Relaxed structures: Sn4PbHgSe6

In Sn4PbHgSe6, every Hg atom was replaced by Mg, Zn or Cd. Each began in the structure of Sn4PbHgSe6, and the atoms and the lattice relaxed within its symmetry.

Sn4PbHgSe6 (C2/m), relaxed in TPSS (VASP):
{"group": "C2/m", "cell": {"a": 7.36, "b": 12.761, "c": 7.402, "beta": 109.5}, "sites": [["Hg", "2a", 0, 0, 0], ["Pb", "2d", 0, 0.5, 0.5], ["Se", "4i", 0.2401, 0, 0.7499], ["Se", "8j", 0.243, 0.1673, 0.2436], ["Sn", "4g", 0, 0.3344, 0], ["Sn", "4h", 0, 0.1671, 0.5]]}

Sn4PbHgSe6 (C2/m), relaxed in MS-B86bl (VASP):
{"group": "C2/m", "cell": {"a": 7.313, "b": 12.865, "c": 7.311, "beta": 108.66}, "sites": [["Hg", "2a", 0, 0, 0], ["Pb", "2d", 0, 0.5, 0.5], ["Se", "4i", 0.2426, 0, 0.7605], ["Se", "8j", 0.2487, 0.3283, 0.7481], ["Sn", "4g", 0, 0.3363, 0], ["Sn", "4h", 0, 0.1709, 0.5]]}

Sn4PbMgSe6 (C2/m), relaxed in PBEsol (VASP):
{"group": "C2/m", "cell": {"a": 7.264, "b": 12.469, "c": 7.263, "beta": 109.1}, "sites": [["Mg", "2a", 0, 0, 0], ["Pb", "2d", 0, 0.5, 0.5], ["Se", "4i", 0.2316, 0, 0.7546], ["Se", "8j", 0.2325, 0.1599, 0.2329], ["Sn", "4g", 0, 0.332, 0], ["Sn", "4h", 0, 0.1644, 0.5]]}

Sn4PbZnSe6 (C2/m), unstable to distortion according to a learned potential, relaxed in PBEsol (VASP):
{"group": "C2/m", "cell": {"a": 7.236, "b": 12.276, "c": 7.276, "beta": 109.02}, "sites": [["Pb", "2d", 0, 0.5, 0.5], ["Se", "4i", 0.2275, 0, 0.7501], ["Se", "8j", 0.224, 0.155, 0.2246], ["Sn", "4g", 0, 0.3329, 0], ["Sn", "4h", 0, 0.166, 0.5], ["Zn", "2a", 0, 0, 0]]}

Sn4PbCdSe6 (C2/m), relaxed in PBEsol (VASP):
{"group": "C2/m", "cell": {"a": 7.268, "b": 12.529, "c": 7.293, "beta": 109.31}, "sites": [["Cd", "2a", 0, 0, 0], ["Pb", "2d", 0, 0.5, 0.5], ["Se", "4i", 0.2361, 0, 0.7522], ["Se", "8j", 0.2377, 0.1635, 0.2382], ["Sn", "4g", 0, 0.3333, 0], ["Sn", "4h", 0, 0.1655, 0.5]]}

Sn4PbCdSe6 (C2/m), relaxed in TPSS (VASP):
{"group": "C2/m", "cell": {"a": 7.384, "b": 12.693, "c": 7.406, "beta": 109.29}, "sites": [["Cd", "2a", 0, 0, 0], ["Pb", "2d", 0, 0.5, 0.5], ["Se", "4i", 0.2346, 0, 0.7493], ["Se", "8j", 0.236, 0.1626, 0.2364], ["Sn", "4g", 0, 0.3324, 0], ["Sn", "4h", 0, 0.1647, 0.5]]}

Sn4PbCdSe6 (C2/m), relaxed in MS-B86bl (VASP):
{"group": "C2/m", "cell": {"a": 7.385, "b": 12.682, "c": 7.391, "beta": 109.35}, "sites": [["Cd", "2a", 0, 0, 0], ["Pb", "2d", 0, 0.5, 0.5], ["Se", "4i", 0.2361, 0, 0.7489], ["Se", "8j", 0.2364, 0.1628, 0.2368], ["Sn", "4g", 0, 0.3305, 0], ["Sn", "4h", 0, 0.1623, 0.5]]}
